Crystal record: Hf2ZrTiSi2 (Fmm2)

This crystal was modelled from Hf2ZrTaSi2 (Fmm2; itself made from Ta2Si by substitution) by replacing Ta by Ti.

The geometry is from r2SCAN (our DFT code, 500 eV cutoff) under symmetry constraints. Values from the hybrid HSE06 (our DFT code) follow a separate relaxation.

Computing times, on virtual CPUs of a shared AMD EPYC server
Method | k-points | One run
r2SCAN (our DFT code) | 10×10×10 | 2.4 min on 1 CPU
TM (VASP) | 10×10×10 | not given
r2SCAN+SOC (our DFT code) | 10×10×10 | 2.9 min on 2 CPUs
HSE06 (our DFT code) | 8×8×8 | 58 s on 8 CPUs
PBEsol+DMFT (w2dynamics) | 8×8×8 | not given
One run is the wall time to compute the 6-atom cell from scratch, at fixed geometry with those k-points, plus any analysis of its bands, orbitals and charges, which differs between methods. DMFT's k-points and times are for primitive cells, which can have fewer atoms, and one run covers its bands and all the iterations of its loop.

The plasma energy is the unscreened one, from the bands' slopes on the Fermi surface, which was sampled on a fine grid of its own, and not on the k-mesh. It is not the plasmon's energy, which is shifted by transitions between bands. Among metals that have been measured, Drude fits to optical data mostly come within 10% of such values for simple and noble metals. They are up to about 40% lower for transition metals and their compounds, and lower still for strongly correlated ones. The mean over directions is a root mean square. Spin-orbit coupling can matter with Hf: in tests on metals with 5d elements, it lowered the plasma energy by 5% typically and 17% at most. The resistivity is only the part that phonons cause in a perfect, ordered crystal, by the Boltzmann equation with harmonic phonons and no thermal expansion. In tests, half of 74 compounds measured 1.1 to 2 times r2SCAN's value, or 1.2 to 2.1 times PBEsol's, in part from their defects. A quarter measured more, carbides often several times as much, and a few about a third less than was computed. Spin-orbit coupling is left out, and can matter with Hf: in tests with Ta, W, Re, Ir and Pt, leaving it out put the resistivity 4 to 36% low. The mean over directions is the inverse of the mean conductivity, and is near a polycrystal's value. HSE06 tends to make a metal's bands too wide and its moments too large, so a GGA is often nearer to measurement.

The crystal is orthorhombic (Fmm2). Its primitive cell in extended XYZ format, in Å:
6
Lattice="0 4.5733 4.6034 2.5715 0 4.6034 2.5715 4.5733 0" pbc="T T T"
Si 1.286 2.287 2.283
Si 3.857 6.86 6.886
Zr 2.571 4.573 7.793
Hf 2.571 3.134 4.606
Hf 2.571 6.013 4.606
Ti 2.571 4.573 1.446

Formation energy (eV/atom): r2SCAN gives −0.751, HSE06 gives −0.774
Volume per atom (Å³): r2SCAN gives 18.05, HSE06 gives 18.05
Resistivity from phonons at 300 K (mean over directions), in μΩ cm: r2SCAN gives 25.7
Drude plasma energy (mean over directions), in eV: r2SCAN gives 3.25

It has no band gap in r2SCAN, and the states at the Fermi level are mainly Hf d and Ti d. It has none in HSE06 either. Dynamical mean-field theory (PBEsol+DMFT in w2dynamics; U = 3.7 eV and J = 0.57 eV on Ti d) describes the paramagnet at 600 K. Such results depend on U and J. The paramagnet is a Fermi liquid. It has a mass enhancement of 1.1 and no large unscreened d moment.

At 0 K, r2SCAN finds no imaginary vibration in a supercell of 48 atoms.